Relaxed structures: In3GaP4

One point defect at a time was put into strained In3GaP4: P vacancy (next to 4 In); Ga vacancy; Cu interstitial. The perfect cell has 32 atoms. Its lattice was held, and the atoms relaxed.

In3GaP4 (P-4m2), under +1.6% of biaxial strain in the (001) plane (on the ordered crystal's own axes), relaxed in PBE (VASP):
{"group": "P-4m2", "cell": {"a": 4.194, "c": 11.534}, "sites": [["Ga", "1b", 0.5, 0.5, 0], ["In", "1c", 0.5, 0.5, 0.5], ["In", "2e", 0, 0, 0.2408], ["P", "2g", 0, 0.5, 0.1105], ["P", "2g", 0, 0.5, 0.6296]]}

A neutral P vacancy (next to 4 In) in In3GaP4 (P-4m2), under +1.6% of biaxial strain in the (001) plane (on the ordered crystal's own axes), 32-atom cell, relaxed in PBE (VASP):
{"group": "Imm2", "cell": {"a": 8.388, "b": 8.388, "c": 23.068}, "sites": [["Ga", "4c", 0.245, 0, 0.0021], ["Ga", "4c", 0.248, 0.5, 0.9996], ["In", "4c", 0.2343, 0.5, 0.2435], ["In", "4c", 0.25, 0, 0.2507], ["In", "4d", 0, 0.2459, 0.8771], ["In", "4d", 0, 0.2495, 0.62], ["In", "4d", 0, 0.2518, 0.3803], ["In", "4d", 0, 0.2639, 0.1266], ["P", "2a", 0, 0, 0.1861], ["P", "2a", 0, 0, 0.4449], ["P", "2a", 0, 0, 0.6846], ["P", "2a", 0, 0, 0.9446], ["P", "2b", 0, 0.5, 0.4476], ["P", "2b", 0, 0.5, 0.6852], ["P", "2b", 0, 0.5, 0.9421], ["P", "8e", 0.2458, 0.2536, 0.057], ["P", "8e", 0.246, 0.2545, 0.3131]]}

A neutral Ga vacancy in In3GaP4 (P-4m2), under +1.6% of biaxial strain in the (001) plane (on the ordered crystal's own axes), 32-atom cell, spin-polarized, relaxed in PBE (VASP):
{"group": "I-4m2", "cell": {"a": 8.388, "c": 23.068}, "sites": [["Ga", "2c", 0, 0.5, 0.25], ["Ga", "4e", 0, 0, 0.2502], ["In", "2a", 0, 0, 0], ["In", "2b", 0, 0, 0.5], ["In", "4f", 0, 0.5, 0.0001], ["In", "16j", 0.2452, 0.2502, 0.6318], ["P", "8i", 0, 0.247, 0.6988], ["P", "8i", 0, 0.2492, 0.4346], ["P", "8i", 0, 0.2503, 0.1943], ["P", "8i", 0, 0.2506, 0.9344]]}

A neutral Cu interstitial in In3GaP4 (P-4m2), under +1.6% of biaxial strain in the (001) plane (on the ordered crystal's own axes), 32-atom cell, relaxed in PBE (VASP):
{"group": "I-4m2", "cell": {"a": 8.388, "c": 23.068}, "sites": [["Cu", "2d", 0, 0.5, 0.75], ["Ga", "8h", 0.2456, 0.2544, 0.25], ["In", "4e", 0, 0, 0.1289], ["In", "4e", 0, 0, 0.3699], ["In", "4f", 0, 0.5, 0.1292], ["In", "4f", 0, 0.5, 0.626], ["In", "8g", 0.2496, 0.2496, 0], ["P", "8i", 0, 0.2475, 0.5643], ["P", "8i", 0, 0.2504, 0.306], ["P", "8i", 0, 0.2505, 0.0647], ["P", "8i", 0, 0.2517, 0.8044]]}
